Relaxed structures: V6Mo

Biaxial strain was applied to V6Mo in the (0001) plane. Positive strain is tensile. Indices refer to the conventional cell of the ordered crystal (R-3). On the cubic axes of the simpler crystal in which V and Mo aren't told apart, (0001) is of the type {111}. The atoms and the rest of the lattice relaxed, so that the only stress is the imposed one.

V6Mo (R-3), relaxed in BEEF-vdW (VASP):
{"group": "R-3", "cell": {"a": 11.271, "c": 2.635}, "sites": [["Mo", "3a", 0, 0, 0], ["V", "18f", 0.049, 0.2414, 0.6746]]}

V6Mo (R-3), relaxed in r2SCAN+rVV10 (our DFT code):
{"group": "R-3", "cell": {"a": 11.165, "c": 2.62}, "sites": [["Mo", "3a", 0, 0, 0], ["V", "18f", 0.0491, 0.2414, 0.6767]]}

V6Mo (R-3), relaxed in HSE06 (our DFT code):
{"group": "R-3", "cell": {"a": 11.115, "c": 2.62}, "sites": [["Mo", "3a", 0, 0, 0], ["V", "18f", 0.0493, 0.2424, 0.6787]]}

V6Mo (R-3), -3% biaxial strain in the (0001) plane, relaxed in r2SCAN (our DFT code):
{"group": "R-3", "cell": {"a": 10.856, "c": 2.76}, "sites": [["Mo", "3a", 0, 0, 0], ["V", "18f", 0.0504, 0.8097, 0.6722]]}

V6Mo (R-3), -3% biaxial strain in the (0001) plane, relaxed in PBEsol (our DFT code):
{"group": "R-3", "cell": {"a": 10.785, "c": 2.726}, "sites": [["Mo", "3a", 0, 0, 0], ["V", "18f", 0.05, 0.8091, 0.6716]]}

V6Mo (R-3), -3% biaxial strain in the (0001) plane, relaxed in r2SCAN+rVV10 (our DFT code):
{"group": "R-3", "cell": {"a": 10.832, "c": 2.752}, "sites": [["Mo", "3a", 0, 0, 0], ["V", "18f", 0.0505, 0.8097, 0.6722]]}

V6Mo (R-3), -3% biaxial strain in the (0001) plane, relaxed in HSE06 (our DFT code):
{"group": "R-3", "cell": {"a": 10.788, "c": 2.788}, "sites": [["Mo", "3a", 0, 0, 0], ["V", "18f", 0.0525, 0.2408, 0.6704]]}

V6Mo (R-3), -1.5% biaxial strain in the (0001) plane, relaxed in r2SCAN (our DFT code):
{"group": "R-3", "cell": {"a": 11.024, "c": 2.69}, "sites": [["Mo", "3a", 0, 0, 0], ["V", "18f", 0.0497, 0.8085, 0.6749]]}

V6Mo (R-3), -1.5% biaxial strain in the (0001) plane, relaxed in PBEsol (our DFT code):
{"group": "R-3", "cell": {"a": 10.952, "c": 2.66}, "sites": [["Mo", "3a", 0, 0, 0], ["V", "18f", 0.0495, 0.8082, 0.6737]]}

V6Mo (R-3), -1.5% biaxial strain in the (0001) plane, relaxed in r2SCAN+rVV10 (our DFT code):
{"group": "R-3", "cell": {"a": 10.999, "c": 2.681}, "sites": [["Mo", "3a", 0, 0, 0], ["V", "18f", 0.0497, 0.2412, 0.6749]]}

V6Mo (R-3), -1.5% biaxial strain in the (0001) plane, relaxed in HSE06 (our DFT code):
{"group": "R-3", "cell": {"a": 10.955, "c": 2.734}, "sites": [["Mo", "3a", 0, 0, 0], ["V", "18f", 0.0532, 0.2414, 0.6728]]}

V6Mo (R-3), +1.5% biaxial strain in the (0001) plane, relaxed in r2SCAN (our DFT code) (doubtful: two programs disagree under PBEsol):
{"group": "R-3", "cell": {"a": 11.359, "c": 2.572}, "sites": [["Mo", "3a", 0, 0, 0], ["V", "18f", 0.0487, 0.2413, 0.6774]]}

V6Mo (R-3), +1.5% biaxial strain in the (0001) plane, relaxed in PBEsol (our DFT code) (doubtful: two programs disagree under PBEsol):
{"group": "R-3", "cell": {"a": 11.286, "c": 2.551}, "sites": [["Mo", "3a", 0, 0, 0], ["V", "18f", 0.0488, 0.2412, 0.6752]]}

V6Mo (R-3), +1.5% biaxial strain in the (0001) plane, relaxed in r2SCAN+rVV10 (our DFT code):
{"group": "R-3", "cell": {"a": 11.334, "c": 2.565}, "sites": [["Mo", "3a", 0, 0, 0], ["V", "18f", 0.0487, 0.2413, 0.6774]]}

V6Mo (R-3), +1.5% biaxial strain in the (0001) plane, relaxed in HSE06 (our DFT code):
{"group": "R-3", "cell": {"a": 11.288, "c": 2.534}, "sites": [["Mo", "3a", 0, 0, 0], ["V", "18f", 0.0485, 0.8063, 0.6799]]}

V6Mo (R-3), +3% biaxial strain in the (0001) plane, relaxed in r2SCAN (our DFT code):
{"group": "R-3", "cell": {"a": 11.527, "c": 2.515}, "sites": [["Mo", "3a", 0, 0, 0], ["V", "18f", 0.0484, 0.8074, 0.677]]}

V6Mo (R-3), +3% biaxial strain in the (0001) plane, relaxed in PBEsol (our DFT code):
{"group": "R-3", "cell": {"a": 11.452, "c": 2.5}, "sites": [["Mo", "3a", 0, 0, 0], ["V", "18f", 0.0485, 0.8076, 0.6749]]}

V6Mo (R-3), +3% biaxial strain in the (0001) plane, relaxed in BEEF-vdW (VASP):
{"group": "R-3", "cell": {"a": 11.607, "c": 2.534}, "sites": [["Mo", "3a", 0, 0, 0], ["V", "18f", 0.0485, 0.8076, 0.6747]]}

V6Mo (R-3), +3% biaxial strain in the (0001) plane, relaxed in r2SCAN+rVV10 (our DFT code):
{"group": "R-3", "cell": {"a": 11.502, "c": 2.508}, "sites": [["Mo", "3a", 0, 0, 0], ["V", "18f", 0.0484, 0.8074, 0.6771]]}

V6Mo (R-3), +3% biaxial strain in the (0001) plane, relaxed in HSE06 (our DFT code):
{"group": "R-3", "cell": {"a": 11.455, "c": 2.47}, "sites": [["Mo", "3a", 0, 0, 0], ["V", "18f", 0.0483, 0.8064, 0.678]]}

V6Mo (R-3), +3% biaxial strain in the (0001) plane, other dimensions held, relaxed in r2SCAN (our DFT code):
{"group": "R-3", "cell": {"a": 11.527, "c": 2.628}, "sites": [["Mo", "3a", 0, 0, 0], ["V", "18f", 0.0485, 0.241, 0.6786]]}

V6Mo (R-3), +3% biaxial strain in the (0001) plane, other dimensions held, relaxed in PBEsol (our DFT code):
{"group": "R-3", "cell": {"a": 11.452, "c": 2.603}, "sites": [["Mo", "3a", 0, 0, 0], ["V", "18f", 0.0487, 0.241, 0.6762]]}

V6Mo (R-3), +3% biaxial strain in the (0001) plane, other dimensions held, relaxed in r2SCAN+rVV10 (our DFT code):
{"group": "R-3", "cell": {"a": 11.502, "c": 2.62}, "sites": [["Mo", "3a", 0, 0, 0], ["V", "18f", 0.0485, 0.8074, 0.6787]]}

V6Mo (R-3), +3% biaxial strain in the (0001) plane, other dimensions held, relaxed in HSE06 (our DFT code):
{"group": "R-3", "cell": {"a": 11.455, "c": 2.617}, "sites": [["Mo", "3a", 0, 0, 0], ["V", "18f", 0.0483, 0.806, 0.6821]]}
